Relaxed structures: Ni3Au3Sn2

Biaxial strain was applied to Ni3Au3Sn2 in the (11-20) plane. Positive strain is tensile. Indices refer to the conventional cell of the ordered crystal (R-3m). The atoms and the rest of the lattice relaxed, so that the only stress is the imposed one.

Ni3Au3Sn2 (R-3m), -1.5% biaxial strain in the (11-20) plane, relaxed in PBEsol:
{"group": "C2/m", "cell": {"a": 7.355, "b": 4.403, "c": 8.132, "beta": 107.55}, "sites": [["Au", "2d", 0, 0.5, 0.5], ["Au", "4i", 0.1058, 0, 0.3444], ["Ni", "2a", 0, 0, 0], ["Ni", "4i", 0.1242, 0.5, 0.8353], ["Sn", "4i", 0.2144, 0.5, 0.165]]}

Ni3Au3Sn2 (R-3m), -0.75% biaxial strain in the (11-20) plane, relaxed in PBEsol:
{"group": "C2/m", "cell": {"a": 7.411, "b": 4.357, "c": 8.194, "beta": 107.55}, "sites": [["Au", "2d", 0, 0.5, 0.5], ["Au", "4i", 0.1095, 0, 0.3428], ["Ni", "2a", 0, 0, 0], ["Ni", "4i", 0.118, 0.5, 0.8343], ["Sn", "4i", 0.2171, 0.5, 0.1631]]}

Ni3Au3Sn2 (R-3m), +0.75% biaxial strain in the (11-20) plane, relaxed in PBEsol:
{"group": "C2/m", "cell": {"a": 7.523, "b": 4.263, "c": 8.318, "beta": 107.55}, "sites": [["Au", "2d", 0, 0.5, 0.5], ["Au", "4i", 0.1186, 0, 0.3408], ["Ni", "2a", 0, 0, 0], ["Ni", "4i", 0.1034, 0.5, 0.8311], ["Sn", "4i", 0.2234, 0.5, 0.158]]}

Ni3Au3Sn2 (R-3m), +1.5% biaxial strain in the (11-20) plane, relaxed in PBEsol:
{"group": "C2/m", "cell": {"a": 7.579, "b": 4.215, "c": 8.38, "beta": 107.55}, "sites": [["Au", "2d", 0, 0.5, 0.5], ["Au", "4i", 0.123, 0, 0.3403], ["Ni", "2a", 0, 0, 0], ["Ni", "4i", 0.0963, 0.5, 0.8291], ["Sn", "4i", 0.2259, 0.5, 0.155]]}

Ni3Au3Sn2 (R-3m), +1.5% biaxial strain in the (11-20) plane, other dimensions held, relaxed in PBEsol:
{"group": "C2/m", "cell": {"a": 7.579, "b": 4.311, "c": 8.38, "beta": 107.55}, "sites": [["Au", "2d", 0, 0.5, 0.5], ["Au", "4i", 0.1174, 0, 0.3389], ["Ni", "2a", 0, 0, 0], ["Ni", "4i", 0.1039, 0.5, 0.8299], ["Sn", "4i", 0.2224, 0.5, 0.1565]]}
